Relaxed structures: Ni2SiO4

In Ni2SiO4, one Ni atom in 16 was replaced by Ca, Zr or Rh. All runs used one cell of 56 atoms, in which the atoms and the lattice relaxed.

Ni2SiO4 (Fd-3m), spin-polarized, relaxed in revPBE0:
{"group": "Fd-3m", "origin": 2, "cell": {"a": 8.086}, "sites": [["Ni", "16c", 0, 0, 0], ["O", "32e", 0.0065, 0.0065, 0.7435], ["Si", "8b", 0.125, 0.125, 0.625]]}

Ca substituting for Ni in Ni2SiO4 (Fd-3m), 1 in 16, spin-polarized, relaxed in r2SCAN:
{"group": "R-3m", "cell": {"a": 11.453, "c": 13.95}, "sites": [["Ca", "3a", 0, 0, 0], ["Ni", "9e", 0, 0.5, 0], ["Ni", "18g", 0, 0.2499, 0.5], ["Ni", "18h", 0.084, 0.1681, 0.168], ["O", "6c", 0, 0, 0.2567], ["O", "18h", 0.0003, 0.5001, 0.2574], ["O", "18h", 0.079, 0.158, 0.4152], ["O", "18h", 0.0928, 0.1857, 0.9112], ["O", "36i", 0.0055, 0.2515, 0.7473], ["Si", "6c", 0, 0, 0.376], ["Si", "18h", 0.0048, 0.5024, 0.3767]]}

Ca substituting for Ni in Ni2SiO4 (Fd-3m), 1 in 16, spin-polarized, relaxed in PBEsol:
{"group": "R-3m", "cell": {"a": 11.422, "c": 13.904}, "sites": [["Ca", "3a", 0, 0, 0], ["Ni", "9e", 0, 0.5, 0], ["Ni", "18g", 0, 0.25, 0.5], ["Ni", "18h", 0.084, 0.168, 0.1679], ["O", "6c", 0, 0, 0.2558], ["O", "18h", 0.0005, 0.5002, 0.2567], ["O", "18h", 0.0796, 0.1591, 0.4155], ["O", "18h", 0.0926, 0.1853, 0.9104], ["O", "36i", 0.004, 0.2507, 0.7476], ["Si", "6c", 0, 0, 0.3761], ["Si", "18h", 0.0051, 0.5026, 0.377]]}

Ca substituting for Ni in Ni2SiO4 (Fd-3m), 1 in 16, spin-polarized, relaxed in r2SCAN+rVV10:
{"group": "R-3m", "cell": {"a": 11.425, "c": 13.915}, "sites": [["Ca", "3a", 0, 0, 0], ["Ni", "9e", 0, 0.5, 0], ["Ni", "18g", 0, 0.25, 0.5], ["Ni", "18h", 0.084, 0.168, 0.168], ["O", "6c", 0, 0, 0.2565], ["O", "18h", 0.0002, 0.5001, 0.2572], ["O", "18h", 0.0791, 0.1582, 0.4153], ["O", "18h", 0.0928, 0.1855, 0.9111], ["O", "36i", 0.0052, 0.2514, 0.7473], ["Si", "6c", 0, 0, 0.376], ["Si", "18h", 0.0048, 0.5024, 0.3767]]}

Ca substituting for Ni in Ni2SiO4 (Fd-3m), 1 in 16, spin-polarized, relaxed in revPBE0:
{"group": "R-3m", "cell": {"a": 11.515, "c": 14.036}, "sites": [["Ca", "3a", 0, 0, 0], ["Ni", "9e", 0, 0.5, 0], ["Ni", "18g", 0, 0.2499, 0.5], ["Ni", "18h", 0.0841, 0.1682, 0.1684], ["O", "6c", 0, 0, 0.2572], ["O", "18h", 0.0002, 0.5001, 0.2579], ["O", "18h", 0.0787, 0.1574, 0.4151], ["O", "18h", 0.0928, 0.1856, 0.9118], ["O", "36i", 0.0062, 0.2519, 0.7471], ["Si", "6c", 0, 0, 0.376], ["Si", "18h", 0.0045, 0.5023, 0.3766]]}

Ca substituting for Ni in Ni2SiO4 (Fd-3m), 1 in 16, spin-polarized, relaxed in HSE06:
{"group": "R-3m", "cell": {"a": 11.459, "c": 13.964}, "sites": [["Ca", "3a", 0, 0, 0], ["Ni", "9e", 0, 0.5, 0], ["Ni", "18g", 0, 0.2499, 0.5], ["Ni", "18h", 0.0841, 0.1682, 0.1682], ["O", "6c", 0, 0, 0.2569], ["O", "18h", 0.0002, 0.5001, 0.2576], ["O", "18h", 0.0789, 0.1577, 0.4151], ["O", "18h", 0.0927, 0.1854, 0.9115], ["O", "36i", 0.0058, 0.2517, 0.7472], ["Si", "6c", 0, 0, 0.376], ["Si", "18h", 0.0046, 0.5023, 0.3767]]}

Zr substituting for Ni in Ni2SiO4 (Fd-3m), 1 in 16, spin-polarized, relaxed in r2SCAN:
{"group": "R-3m", "cell": {"a": 11.471, "c": 13.985}, "sites": [["Ni", "9e", 0, 0.5, 0], ["Ni", "18g", 0, 0.2502, 0.5], ["Ni", "18h", 0.0832, 0.1664, 0.1692], ["O", "6c", 0, 0, 0.2574], ["O", "18h", 0.0004, 0.5002, 0.2545], ["O", "18h", 0.079, 0.158, 0.4148], ["O", "18h", 0.0904, 0.1809, 0.9214], ["O", "36i", 0.0084, 0.2543, 0.7466], ["Si", "6c", 0, 0, 0.3762], ["Si", "18h", 0.0061, 0.503, 0.3727], ["Zr", "3a", 0, 0, 0]]}

Zr substituting for Ni in Ni2SiO4 (Fd-3m), 1 in 16, spin-polarized, relaxed in PBEsol:
{"group": "R-3m", "cell": {"a": 11.444, "c": 13.898}, "sites": [["Ni", "9e", 0, 0.5, 0], ["Ni", "18g", 0, 0.2495, 0.5], ["Ni", "18h", 0.083, 0.166, 0.1675], ["O", "6c", 0, 0, 0.2551], ["O", "18h", 0.0006, 0.5003, 0.254], ["O", "18h", 0.0794, 0.1588, 0.4147], ["O", "18h", 0.0907, 0.1814, 0.9205], ["O", "36i", 0.0063, 0.2521, 0.7477], ["Si", "6c", 0, 0, 0.3758], ["Si", "18h", 0.0078, 0.5039, 0.3733], ["Zr", "3a", 0, 0, 0]]}

Zr substituting for Ni in Ni2SiO4 (Fd-3m), 1 in 16, spin-polarized, relaxed in r2SCAN+rVV10:
{"group": "R-3m", "cell": {"a": 11.444, "c": 13.943}, "sites": [["Ni", "9e", 0, 0.5, 0], ["Ni", "18g", 0, 0.2502, 0.5], ["Ni", "18h", 0.0832, 0.1663, 0.1689], ["O", "6c", 0, 0, 0.2571], ["O", "18h", 0.0003, 0.5002, 0.2544], ["O", "18h", 0.0791, 0.1582, 0.4149], ["O", "18h", 0.0905, 0.181, 0.921], ["O", "36i", 0.008, 0.2541, 0.7467], ["Si", "6c", 0, 0, 0.3762], ["Si", "18h", 0.0063, 0.5031, 0.3728], ["Zr", "3a", 0, 0, 0]]}

Rh substituting for Ni in Ni2SiO4 (Fd-3m), 1 in 16, spin-polarized, relaxed in r2SCAN (doubtful):
{"group": "R-3m", "cell": {"a": 11.434, "c": 13.903}, "sites": [["Ni", "9e", 0, 0.5, 0], ["Ni", "18g", 0, 0.25, 0.5], ["Ni", "18h", 0.0835, 0.167, 0.1671], ["O", "6c", 0, 0, 0.256], ["O", "18h", 0.0006, 0.5003, 0.2559], ["O", "18h", 0.079, 0.158, 0.4148], ["O", "18h", 0.0905, 0.1811, 0.9161], ["O", "36i", 0.0071, 0.2526, 0.7476], ["Rh", "3a", 0, 0, 0], ["Si", "6c", 0, 0, 0.3755], ["Si", "18h", 0.0035, 0.5018, 0.375]]}

Rh substituting for Ni in Ni2SiO4 (Fd-3m), 1 in 16, spin-polarized, relaxed in PBEsol:
{"group": "R-3m", "cell": {"a": 11.358, "c": 13.951}, "sites": [["Ni", "9e", 0, 0.5, 0], ["Ni", "18g", 0, 0.2499, 0.5], ["Ni", "18h", 0.0836, 0.1673, 0.1698], ["O", "6c", 0, 0, 0.2562], ["O", "18h", 0.0012, 0.5006, 0.7454], ["O", "18h", 0.0798, 0.1597, 0.4149], ["O", "18h", 0.0866, 0.1731, 0.919], ["O", "36i", 0.0082, 0.2548, 0.7478], ["Rh", "3a", 0, 0, 0], ["Si", "6c", 0, 0, 0.3758], ["Si", "18h", 0.0009, 0.5005, 0.3733]]}

Rh substituting for Ni in Ni2SiO4 (Fd-3m), 1 in 16, spin-polarized, relaxed in r2SCAN+rVV10 (doubtful: the run may have ended in a false, metastable or unconverged electronic or spin state):
{"group": "R-3m", "cell": {"a": 11.408, "c": 13.871}, "sites": [["Ni", "9e", 0, 0.5, 0], ["Ni", "18g", 0, 0.25, 0.5], ["Ni", "18h", 0.0835, 0.167, 0.167], ["O", "6c", 0, 0, 0.2559], ["O", "18h", 0.0007, 0.5004, 0.2557], ["O", "18h", 0.0791, 0.1583, 0.4149], ["O", "18h", 0.0909, 0.1819, 0.9154], ["O", "36i", 0.0065, 0.2522, 0.7476], ["Rh", "3a", 0, 0, 0], ["Si", "6c", 0, 0, 0.3754], ["Si", "18h", 0.0038, 0.5019, 0.375]]}
